Relaxed structures: Zr2Fe3Ni

In Zr2Fe3Ni, every Fe atom was replaced by Al, Co, Mo or Ru. Each began in the structure of Zr2Fe3Ni, and the atoms and the lattice relaxed within its symmetry.

Zr2Fe3Ni (R-3m), spin-polarized, not the ground state, relaxed in rVV10 (our DFT code):
{"group": "R-3m", "cell": {"a": 4.883, "c": 12.477}, "sites": [["Fe", "9d", 0, 0.5, 0.5], ["Ni", "3a", 0, 0, 0], ["Zr", "6c", 0, 0, 0.3779]]}

Zr2Fe3Ni (R-3m), spin-polarized, not the ground state, relaxed in BEEF-vdW (VASP) (doubtful):
{"group": "R-3m", "cell": {"a": 4.899, "c": 12.498}, "sites": [["Fe", "9d", 0, 0.5, 0.5], ["Ni", "3a", 0, 0, 0], ["Zr", "6c", 0, 0, 0.3778]]}

Zr2Fe3Ni (R-3m), spin-polarized, not the ground state, relaxed in r2SCAN+rVV10 (our DFT code):
{"group": "R-3m", "cell": {"a": 4.938, "c": 12.358}, "sites": [["Fe", "9d", 0, 0.5, 0.5], ["Ni", "3a", 0, 0, 0], ["Zr", "6c", 0, 0, 0.3753]]}

Zr2Fe3Ni (R-3m), spin-polarized, not the ground state, relaxed in HSE06 (our DFT code) (doubtful):
{"group": "R-3m", "cell": {"a": 5.156, "c": 12.31}, "sites": [["Fe", "9d", 0, 0.5, 0.5], ["Ni", "3a", 0, 0, 0], ["Zr", "6c", 0, 0, 0.3761]]}

Zr2Al3Ni (R-3m), relaxed in r2SCAN (our DFT code):
{"group": "R-3m", "cell": {"a": 5.27, "c": 12.385}, "sites": [["Al", "9d", 0, 0.5, 0.5], ["Ni", "3a", 0, 0, 0], ["Zr", "6c", 0, 0, 0.3737]]}

Zr2Al3Ni (R-3m), relaxed in PBEsol (VASP):
{"group": "R-3m", "cell": {"a": 5.255, "c": 12.254}, "sites": [["Al", "9d", 0, 0.5, 0.5], ["Ni", "3a", 0, 0, 0], ["Zr", "6c", 0, 0, 0.3744]]}

Zr2Al3Ni (R-3m), relaxed in rVV10 (our DFT code):
{"group": "R-3m", "cell": {"a": 5.295, "c": 12.437}, "sites": [["Al", "9d", 0, 0.5, 0.5], ["Ni", "3a", 0, 0, 0], ["Zr", "6c", 0, 0, 0.374]]}

Zr2Al3Ni (R-3m), relaxed in BEEF-vdW (VASP):
{"group": "R-3m", "cell": {"a": 5.297, "c": 12.418}, "sites": [["Al", "9d", 0, 0.5, 0.5], ["Ni", "3a", 0, 0, 0], ["Zr", "6c", 0, 0, 0.3741]]}

Zr2Al3Ni (R-3m), relaxed in r2SCAN+rVV10 (our DFT code):
{"group": "R-3m", "cell": {"a": 5.258, "c": 12.362}, "sites": [["Al", "9d", 0, 0.5, 0.5], ["Ni", "3a", 0, 0, 0], ["Zr", "6c", 0, 0, 0.3737]]}

Zr2Al3Ni (R-3m), relaxed in HSE06 (our DFT code):
{"group": "R-3m", "cell": {"a": 5.274, "c": 12.35}, "sites": [["Al", "9d", 0, 0.5, 0.5], ["Ni", "3a", 0, 0, 0], ["Zr", "6c", 0, 0, 0.3735]]}

Zr2Co3Ni (R-3m), relaxed in r2SCAN (our DFT code):
{"group": "R-3m", "cell": {"a": 4.864, "c": 11.8}, "sites": [["Co", "9d", 0, 0.5, 0.5], ["Ni", "3a", 0, 0, 0], ["Zr", "6c", 0, 0, 0.3753]]}

Zr2Co3Ni (R-3m), relaxed in PBEsol (VASP):
{"group": "R-3m", "cell": {"a": 4.832, "c": 11.737}, "sites": [["Co", "9d", 0, 0.5, 0.5], ["Ni", "3a", 0, 0, 0], ["Zr", "6c", 0, 0, 0.3755]]}

Zr2Co3Ni (R-3m), relaxed in rVV10 (our DFT code):
{"group": "R-3m", "cell": {"a": 4.927, "c": 11.968}, "sites": [["Co", "9d", 0, 0.5, 0.5], ["Ni", "3a", 0, 0, 0], ["Zr", "6c", 0, 0, 0.3754]]}

Zr2Co3Ni (R-3m), relaxed in BEEF-vdW (VASP):
{"group": "R-3m", "cell": {"a": 4.915, "c": 11.934}, "sites": [["Co", "9d", 0, 0.5, 0.5], ["Ni", "3a", 0, 0, 0], ["Zr", "6c", 0, 0, 0.3754]]}

Zr2Co3Ni (R-3m), relaxed in r2SCAN+rVV10 (our DFT code):
{"group": "R-3m", "cell": {"a": 4.848, "c": 11.765}, "sites": [["Co", "9d", 0, 0.5, 0.5], ["Ni", "3a", 0, 0, 0], ["Zr", "6c", 0, 0, 0.3753]]}

Zr2Co3Ni (R-3m), relaxed in HSE06 (our DFT code):
{"group": "R-3m", "cell": {"a": 4.878, "c": 11.649}, "sites": [["Co", "9d", 0, 0.5, 0.5], ["Ni", "3a", 0, 0, 0], ["Zr", "6c", 0, 0, 0.3739]]}

Zr2Mo3Ni (R-3m), relaxed in PBEsol (VASP):
{"group": "R-3m", "cell": {"a": 5.128, "c": 13.24}, "sites": [["Mo", "9d", 0, 0.5, 0.5], ["Ni", "3a", 0, 0, 0], ["Zr", "6c", 0, 0, 0.374]]}

Zr2Mo3Ni (R-3m), relaxed in rVV10 (our DFT code):
{"group": "R-3m", "cell": {"a": 5.227, "c": 13.416}, "sites": [["Mo", "9d", 0, 0.5, 0.5], ["Ni", "3a", 0, 0, 0], ["Zr", "6c", 0, 0, 0.3738]]}

Zr2Mo3Ni (R-3m), relaxed in BEEF-vdW (VASP):
{"group": "R-3m", "cell": {"a": 5.195, "c": 13.408}, "sites": [["Mo", "9d", 0, 0.5, 0.5], ["Ni", "3a", 0, 0, 0], ["Zr", "6c", 0, 0, 0.3741]]}

Zr2Mo3Ni (R-3m), relaxed in r2SCAN+rVV10 (our DFT code):
{"group": "R-3m", "cell": {"a": 5.147, "c": 13.328}, "sites": [["Mo", "9d", 0, 0.5, 0.5], ["Ni", "3a", 0, 0, 0], ["Zr", "6c", 0, 0, 0.3738]]}

Zr2Mo3Ni (R-3m), relaxed in HSE06 (our DFT code):
{"group": "R-3m", "cell": {"a": 5.127, "c": 13.384}, "sites": [["Mo", "9d", 0, 0.5, 0.5], ["Ni", "3a", 0, 0, 0], ["Zr", "6c", 0, 0, 0.374]]}

Zr2Ru3Ni (R-3m), relaxed in PBEsol (VASP):
{"group": "R-3m", "cell": {"a": 5.117, "c": 12.226}, "sites": [["Ni", "3a", 0, 0, 0], ["Ru", "9d", 0, 0.5, 0.5], ["Zr", "6c", 0, 0, 0.375]]}

Zr2Ru3Ni (R-3m), relaxed in rVV10 (our DFT code):
{"group": "R-3m", "cell": {"a": 5.218, "c": 12.431}, "sites": [["Ni", "3a", 0, 0, 0], ["Ru", "9d", 0, 0.5, 0.5], ["Zr", "6c", 0, 0, 0.3749]]}

Zr2Ru3Ni (R-3m), relaxed in BEEF-vdW (VASP):
{"group": "R-3m", "cell": {"a": 5.196, "c": 12.383}, "sites": [["Ni", "3a", 0, 0, 0], ["Ru", "9d", 0, 0.5, 0.5], ["Zr", "6c", 0, 0, 0.375]]}

Zr2Ru3Ni (R-3m), relaxed in r2SCAN+rVV10 (our DFT code):
{"group": "R-3m", "cell": {"a": 5.138, "c": 12.257}, "sites": [["Ni", "3a", 0, 0, 0], ["Ru", "9d", 0, 0.5, 0.5], ["Zr", "6c", 0, 0, 0.375]]}

Zr2Ru3Ni (R-3m), relaxed in HSE06 (our DFT code):
{"group": "R-3m", "cell": {"a": 5.123, "c": 12.273}, "sites": [["Ni", "3a", 0, 0, 0], ["Ru", "9d", 0, 0.5, 0.5], ["Zr", "6c", 0, 0, 0.3762]]}

Zr2Al3Ni (R-3m), held on the lattice of Zr2Fe3Ni, relaxed in r2SCAN (our DFT code):
{"group": "R-3m", "cell": {"a": 4.958, "c": 12.403}, "sites": [["Al", "9d", 0, 0.5, 0.5], ["Ni", "3a", 0, 0, 0], ["Zr", "6c", 0, 0, 0.3732]]}

Zr2Al3Ni (R-3m), held on the lattice of Zr2Fe3Ni, relaxed in PBEsol (VASP):
{"group": "R-3m", "cell": {"a": 4.787, "c": 12.214}, "sites": [["Al", "9d", 0, 0.5, 0.5], ["Ni", "3a", 0, 0, 0], ["Zr", "6c", 0, 0, 0.3725]]}

Zr2Al3Ni (R-3m), held on the lattice of Zr2Fe3Ni, relaxed in rVV10 (our DFT code):
{"group": "R-3m", "cell": {"a": 4.883, "c": 12.476}, "sites": [["Al", "9d", 0, 0.5, 0.5], ["Ni", "3a", 0, 0, 0], ["Zr", "6c", 0, 0, 0.3732]]}

Zr2Al3Ni (R-3m), held on the lattice of Zr2Fe3Ni, relaxed in BEEF-vdW (VASP):
{"group": "R-3m", "cell": {"a": 4.898, "c": 12.499}, "sites": [["Al", "9d", 0, 0.5, 0.5], ["Ni", "3a", 0, 0, 0], ["Zr", "6c", 0, 0, 0.3731]]}

Zr2Al3Ni (R-3m), held on the lattice of Zr2Fe3Ni, relaxed in r2SCAN+rVV10 (our DFT code):
{"group": "R-3m", "cell": {"a": 4.938, "c": 12.358}, "sites": [["Al", "9d", 0, 0.5, 0.5], ["Ni", "3a", 0, 0, 0], ["Zr", "6c", 0, 0, 0.3731]]}

Zr2Al3Ni (R-3m), held on the lattice of Zr2Fe3Ni, relaxed in HSE06 (our DFT code):
{"group": "R-3m", "cell": {"a": 5.157, "c": 12.306}, "sites": [["Al", "9d", 0, 0.5, 0.5], ["Ni", "3a", 0, 0, 0], ["Zr", "6c", 0, 0, 0.3735]]}
